Relaxed structures: CeCuZnP2

The amount of Hf in CeCuZnP2 was varied, by putting it in place of one Ce atom in cells of 30 and 20 atoms. In each cell the atoms and the lattice relaxed.

CeCuZnP2 (P3m1), spin-polarized, relaxed in PBE (VASP):
{"group": "P3m1", "cell": {"a": 4.017, "c": 6.679}, "sites": [["Ce", "1c", "2/3", "1/3", 0.9896], ["Cu", "1a", 0, 0, 0.6418], ["P", "1a", 0, 0, 0.2609], ["P", "1b", "1/3", "2/3", 0.7354], ["Zn", "1b", "1/3", "2/3", 0.3724]]}

Hf substituting for Ce in CeCuZnP2 (P3m1), 16.7% Hf, spin-polarized, relaxed in PBE (VASP):
{"group": "P31m", "cell": {"a": 6.915, "c": 13.21}, "sites": [["Ce", "1a", 0, 0, 0.9949], ["Ce", "2b", "1/3", "2/3", 0.498], ["Ce", "2b", "1/3", "2/3", 0.9948], ["Cu", "3c", 0, 0.3292, 0.8176], ["Cu", "3c", 0, 0.3297, 0.3251], ["Hf", "1a", 0, 0, 0.488], ["P", "3c", 0, 0.3142, 0.6227], ["P", "3c", 0, 0.3347, 0.1334], ["P", "3c", 0, 0.6641, 0.8654], ["P", "3c", 0, 0.675, 0.374], ["Zn", "3c", 0, 0.6581, 0.6832], ["Zn", "3c", 0, 0.6683, 0.189]]}

Hf substituting for Ce in CeCuZnP2 (P3m1), 25% Hf, spin-polarized, relaxed in PBE (VASP):
20
Lattice="-3.9744 0.0025 -6.5877 3.9744 0.0025 -6.5877 3.9744 -6.8851 0.0026" pbc="T T T"
Zn 3.974 -6.86 -10.8
Zn 1.996 -3.437 -10.668
Cu 1.979 -5.716 -8.953
Cu 0 -2.328 -8.942
P 3.974 -6.824 -8.366
P 2.046 -3.48 -8.239
Hf 3.974 -4.61 -6.741
Ce 0 -4.595 -6.624
Ce -1.984 -1.133 -6.637
Ce 1.984 -1.133 -6.637
P 2.083 -5.669 -4.96
P 5.866 -5.669 -4.96
P 3.974 -2.389 -4.896
P 0 -2.296 -4.839
Zn 3.974 -6.878 -4.136
Zn 1.979 -3.44 -4.08
Cu 1.996 -5.719 -2.366
Cu 0 -2.322 -2.309
P 1.928 -3.483 -1.651
P 0 -0.004 -1.743
